Relaxed structures: MnCoSn2

Biaxial strain was applied to MnCoSn2 in the (111) plane. Positive strain is tensile. The atoms and the rest of the lattice relaxed, so that the only stress is the imposed one.

MnCoSn2 (Fm-3m), -0.8% biaxial strain in the (111) plane, spin-polarized, not the ground state, relaxed in PBEsol (VASP):
{"group": "R-3m", "cell": {"a": 4.426, "c": 11.35}, "sites": [["Co", "3a", 0, 0, 0], ["Mn", "3b", 0, 0, 0.5], ["Sn", "6c", 0, 0, 0.2506]]}

MnCoSn2 (Fm-3m), -1.6% biaxial strain in the (111) plane, spin-polarized, not the ground state, relaxed in PBEsol (VASP):
{"group": "R-3m", "cell": {"a": 4.391, "c": 11.568}, "sites": [["Co", "3a", 0, 0, 0], ["Mn", "3b", 0, 0, 0.5], ["Sn", "6c", 0, 0, 0.2515]]}

MnCoSn2 (Fm-3m), -2.4% biaxial strain in the (111) plane, spin-polarized, not the ground state, relaxed in PBEsol (VASP):
{"group": "R-3m", "cell": {"a": 4.355, "c": 10.852}, "sites": [["Co", "3a", 0, 0, 0], ["Mn", "3b", 0, 0, 0.5], ["Sn", "6c", 0, 0, 0.2503]]}

MnCoSn2 (Fm-3m), -2.4% biaxial strain in the (111) plane, other dimensions held, spin-polarized, not the ground state, relaxed in PBEsol (VASP):
{"group": "R-3m", "cell": {"a": 4.355, "c": 10.93}, "sites": [["Co", "3a", 0, 0, 0], ["Mn", "3b", 0, 0, 0.5], ["Sn", "6c", 0, 0, 0.2505]]}
